Relaxed structures: InGaAl2N4

Biaxial strain was applied to InGaAl2N4 in the (100) plane. Positive strain is tensile. The atoms and the rest of the lattice relaxed, so that the only stress is the imposed one.

InGaAl2N4 (P-42m), relaxed in LDA (VASP):
{"group": "P-42m", "cell": {"a": 4.53, "c": 4.512}, "sites": [["Al", "2f", 0, 0.5, 0.5], ["Ga", "1a", 0, 0, 0], ["In", "1d", 0.5, 0.5, 0], ["N", "4n", 0.2359, 0.2359, 0.7257]]}

InGaAl2N4 (P-42m), +1.5% biaxial strain in the (100) plane, relaxed in LDA (VASP):
{"group": "P222", "cell": {"a": 4.45, "b": 4.58, "c": 4.598}, "sites": [["Al", "1e", 0.5, 0.5, 0], ["Al", "1g", 0, 0.5, 0.5], ["Ga", "1a", 0, 0, 0], ["In", "1f", 0.5, 0, 0.5], ["N", "4u", 0.2356, 0.2738, 0.2361]]}

InGaAl2N4 (P-42m), +3% biaxial strain in the (100) plane, relaxed in LDA (VASP):
{"group": "P222", "cell": {"a": 4.366, "b": 4.648, "c": 4.666}, "sites": [["Al", "1e", 0.5, 0.5, 0], ["Al", "1g", 0, 0.5, 0.5], ["Ga", "1a", 0, 0, 0], ["In", "1f", 0.5, 0, 0.5], ["N", "4u", 0.2353, 0.2733, 0.2364]]}

InGaAl2N4 (P-42m), +4.5% biaxial strain in the (100) plane, relaxed in LDA (VASP):
{"group": "P222", "cell": {"a": 4.277, "b": 4.715, "c": 4.734}, "sites": [["Al", "1e", 0.5, 0.5, 0], ["Al", "1g", 0, 0.5, 0.5], ["Ga", "1a", 0, 0, 0], ["In", "1f", 0.5, 0, 0.5], ["N", "4u", 0.235, 0.2728, 0.2367]]}

InGaAl2N4 (P-42m), +4.5% biaxial strain in the (100) plane, other dimensions held, relaxed in LDA (VASP):
{"group": "P222", "cell": {"a": 4.53, "b": 4.715, "c": 4.734}, "sites": [["Al", "1e", 0.5, 0.5, 0], ["Al", "1g", 0, 0.5, 0.5], ["Ga", "1a", 0, 0, 0], ["In", "1f", 0.5, 0, 0.5], ["N", "4u", 0.2363, 0.2732, 0.2368]]}
